Relaxed structures: Ta3VCo2

A uniaxial stress strained Ta3VCo2 along [001]. Positive strain is tensile. Indices refer to the conventional cell of the ordered crystal (Fmm2). On the tetragonal axes of the simpler crystal in which V and Ta aren't told apart, [001] is of the type <110>. The atoms and the rest of the lattice relaxed, so that the only stress is the imposed one.

Ta3VCo2 (Fmm2), relaxed in optPBE-vdW (VASP):
{"group": "Fmm2", "cell": {"a": 4.925, "b": 8.55, "c": 8.533}, "sites": [["Co", "8b", 0.25, 0.25, 0.248], ["Ta", "4a", 0, 0, 0.8426], ["Ta", "8c", 0, 0.1602, 0.4995], ["V", "4a", 0, 0, 0.1623]]}

Ta3VCo2 (Fmm2), +0.5% uniaxial strain along [001], relaxed in r2SCAN (our DFT code):
{"group": "Fmm2", "cell": {"a": 4.9, "b": 8.441, "c": 8.499}, "sites": [["Co", "8b", 0.25, 0.25, 0.2522], ["Ta", "4a", 0, 0, 0.1576], ["Ta", "8c", 0, 0.1608, 0.5006], ["V", "4a", 0, 0, 0.8367]]}

Ta3VCo2 (Fmm2), +0.5% uniaxial strain along [001], relaxed in PBEsol (our DFT code):
{"group": "Fmm2", "cell": {"a": 4.854, "b": 8.409, "c": 8.481}, "sites": [["Co", "8b", 0.25, 0.25, 0.2518], ["Ta", "4a", 0, 0, 0.6578], ["Ta", "8c", 0, 0.1606, 0.0002], ["V", "4a", 0, 0, 0.3382]]}

Ta3VCo2 (Fmm2), +0.5% uniaxial strain along [001], relaxed in optPBE-vdW (VASP):
{"group": "Fmm2", "cell": {"a": 4.921, "b": 8.525, "c": 8.575}, "sites": [["Co", "8b", 0.25, 0.25, 0.252], ["Ta", "4a", 0, 0, 0.6573], ["Ta", "8c", 0, 0.1604, 0.0004], ["V", "4a", 0, 0, 0.338]]}

Ta3VCo2 (Fmm2), +0.5% uniaxial strain along [001], relaxed in HSE06 (our DFT code):
{"group": "Fmm2", "cell": {"a": 4.951, "b": 8.417, "c": 8.383}, "sites": [["Co", "8b", 0.25, 0.25, 0.2463], ["Ta", "4a", 0, 0, 0.3441], ["Ta", "8c", 0, 0.1607, 0.998], ["V", "4a", 0, 0, 0.6673]]}

Ta3VCo2 (Fmm2), +1% uniaxial strain along [001], relaxed in r2SCAN (our DFT code):
{"group": "Fmm2", "cell": {"a": 4.898, "b": 8.412, "c": 8.541}, "sites": [["Co", "8b", 0.25, 0.25, 0.2522], ["Ta", "4a", 0, 0, 0.1575], ["Ta", "8c", 0, 0.1611, 0.5005], ["V", "4a", 0, 0, 0.8371]]}

Ta3VCo2 (Fmm2), +1% uniaxial strain along [001], relaxed in PBEsol (our DFT code):
{"group": "Fmm2", "cell": {"a": 4.85, "b": 8.384, "c": 8.524}, "sites": [["Co", "8b", 0.25, 0.25, 0.2518], ["Ta", "4a", 0, 0, 0.1577], ["Ta", "8c", 0, 0.1608, 0.5001], ["V", "4a", 0, 0, 0.8385]]}

Ta3VCo2 (Fmm2), +1% uniaxial strain along [001], relaxed in optPBE-vdW (VASP):
{"group": "Fmm2", "cell": {"a": 4.917, "b": 8.499, "c": 8.618}, "sites": [["Co", "8b", 0.25, 0.25, 0.252], ["Ta", "4a", 0, 0, 0.1572], ["Ta", "8c", 0, 0.1606, 0.5003], ["V", "4a", 0, 0, 0.8383]]}

Ta3VCo2 (Fmm2), +1% uniaxial strain along [001], relaxed in HSE06 (our DFT code):
{"group": "Fmm2", "cell": {"a": 4.948, "b": 8.384, "c": 8.425}, "sites": [["Co", "8b", 0.25, 0.25, 0.2537], ["Ta", "4a", 0, 0, 0.1559], ["Ta", "8c", 0, 0.161, 0.5018], ["V", "4a", 0, 0, 0.833]]}

Ta3VCo2 (Fmm2), +1.5% uniaxial strain along [001], relaxed in r2SCAN (our DFT code):
{"group": "Fmm2", "cell": {"a": 4.895, "b": 8.384, "c": 8.583}, "sites": [["Co", "8b", 0.25, 0.25, 0.2522], ["Ta", "4a", 0, 0, 0.1575], ["Ta", "8c", 0, 0.1613, 0.5004], ["V", "4a", 0, 0, 0.8374]]}

Ta3VCo2 (Fmm2), +1.5% uniaxial strain along [001], relaxed in PBEsol (our DFT code):
{"group": "Fmm2", "cell": {"a": 4.847, "b": 8.359, "c": 8.566}, "sites": [["Co", "8b", 0.25, 0.25, 0.2518], ["Ta", "4a", 0, 0, 0.1577], ["Ta", "8c", 0, 0.161, 0.5], ["V", "4a", 0, 0, 0.8388]]}

Ta3VCo2 (Fmm2), +1.5% uniaxial strain along [001], relaxed in optPBE-vdW (VASP):
{"group": "Fmm2", "cell": {"a": 4.914, "b": 8.473, "c": 8.661}, "sites": [["Co", "8b", 0.25, 0.25, 0.252], ["Ta", "4a", 0, 0, 0.1571], ["Ta", "8c", 0, 0.1609, 0.5002], ["V", "4a", 0, 0, 0.8386]]}

Ta3VCo2 (Fmm2), +1.5% uniaxial strain along [001], relaxed in HSE06 (our DFT code):
{"group": "Fmm2", "cell": {"a": 4.945, "b": 8.351, "c": 8.466}, "sites": [["Co", "8b", 0.25, 0.25, 0.2537], ["Ta", "4a", 0, 0, 0.1559], ["Ta", "8c", 0, 0.1612, 0.5017], ["V", "4a", 0, 0, 0.8333]]}

Ta3VCo2 (Fmm2), +1.5% uniaxial strain along [001], other dimensions held, relaxed in r2SCAN (our DFT code):
{"group": "Fmm2", "cell": {"a": 4.904, "b": 8.469, "c": 8.583}, "sites": [["Co", "8b", 0.25, 0.25, 0.2521], ["Ta", "4a", 0, 0, 0.1579], ["Ta", "8c", 0, 0.1611, 0.5005], ["V", "4a", 0, 0, 0.8369]]}

Ta3VCo2 (Fmm2), +1.5% uniaxial strain along [001], other dimensions held, relaxed in PBEsol (our DFT code):
{"group": "Fmm2", "cell": {"a": 4.858, "b": 8.434, "c": 8.566}, "sites": [["Co", "8b", 0.25, 0.25, 0.2517], ["Ta", "4a", 0, 0, 0.6581], ["Ta", "8c", 0, 0.1609, 0.0001], ["V", "4a", 0, 0, 0.3384]]}

Ta3VCo2 (Fmm2), +1.5% uniaxial strain along [001], other dimensions held, relaxed in optPBE-vdW (VASP):
{"group": "Fmm2", "cell": {"a": 4.925, "b": 8.55, "c": 8.661}, "sites": [["Co", "8b", 0.25, 0.25, 0.2519], ["Ta", "4a", 0, 0, 0.6575], ["Ta", "8c", 0, 0.1607, 0.0003], ["V", "4a", 0, 0, 0.3382]]}

Ta3VCo2 (Fmm2), +1.5% uniaxial strain along [001], other dimensions held, relaxed in HSE06 (our DFT code):
{"group": "Fmm2", "cell": {"a": 4.953, "b": 8.45, "c": 8.466}, "sites": [["Co", "8b", 0.25, 0.25, 0.2537], ["Ta", "4a", 0, 0, 0.1562], ["Ta", "8c", 0, 0.161, 0.5019], ["V", "4a", 0, 0, 0.8327]]}
